Relaxed structures: Hf2Ti3N5

The amount of O in Hf2Ti3N5 was varied, by putting it in place of one N atom (next to 1 Hf and 5 Ti) in cells of 20 and 10 atoms. In each cell the atoms and the lattice relaxed.

Hf2Ti3N5 (I4/mmm), relaxed in LAK (VASP):
{"group": "I4/mmm", "cell": {"a": 3.118, "c": 22.001}, "sites": [["Hf", "4e", 0, 0, 0.1947], ["N", "2b", 0, 0, 0.5], ["N", "4e", 0, 0, 0.0965], ["N", "4e", 0, 0, 0.3017], ["Ti", "2a", 0, 0, 0], ["Ti", "4e", 0, 0, 0.4063]]}

O substituting for N (next to 1 Hf and 5 Ti) in Hf2Ti3N5 (I4/mmm), 10% O, relaxed in PBEsol (VASP):
20
Lattice="3.0783 0 -3.0783 3.078 0 3.078 1.5392 -10.8227 -1.5392" pbc="T T T"
N 3.078 -10.821 -3.078
Ti 3.078 -8.773 -3.078
N 3.078 -6.534 -3.078
Hf 3.078 -4.23 -3.078
N 3.078 -2.092 -3.078
Ti 3.078 -0.076 -3.078
Ti 4.617 -10.809 -1.539
O 1.539 -8.742 -1.539
N 4.617 -8.745 -1.539
Hf 4.617 -6.608 -1.539
Hf 1.539 -6.535 -1.539
N 1.539 -4.273 -1.539
N 4.617 -4.285 -1.539
Ti 1.539 -2.041 -1.539
Ti 4.617 -2.029 -1.539
N 3.078 -10.809 0
Ti 3.078 -8.771 0
N 3.078 -6.549 0
Hf 3.078 -4.246 0
N 3.078 -2.084 0

O substituting for N (next to 1 Hf and 5 Ti) in Hf2Ti3N5 (I4/mmm), 20% O, relaxed in PBEsol (VASP):
10
Lattice="0 0 3.0784 -3.0784 0 0 1.5392 -10.8331 1.5392" pbc="T T T"
O -1.539 -8.771 1.539
Hf -1.539 -6.575 1.539
N -1.539 -4.298 1.539
Ti -1.539 -2.035 1.539
N 0 -10.805 3.078
Ti 0 -8.738 3.078
N 0 -6.524 3.078
Hf 0 -4.237 3.078
N 0 -2.098 3.078
Ti 0 -0.084 3.078

O substituting for N (next to 1 Hf and 5 Ti) in Hf2Ti3N5 (I4/mmm), 20% O, relaxed in LAK (VASP):
10
Lattice="0 0 3.1141 -3.1141 0 0 1.5571 -11.0675 1.5571" pbc="T T T"
O -1.557 -9.002 1.557
Hf -1.557 -6.761 1.557
N -1.557 -4.417 1.557
Ti -1.557 -2.065 1.557
N 0 -11.021 3.114
Ti 0 -8.89 3.114
N 0 -6.603 3.114
Hf 0 -4.305 3.114
N 0 -2.163 3.114
Ti 0 -0.112 3.114
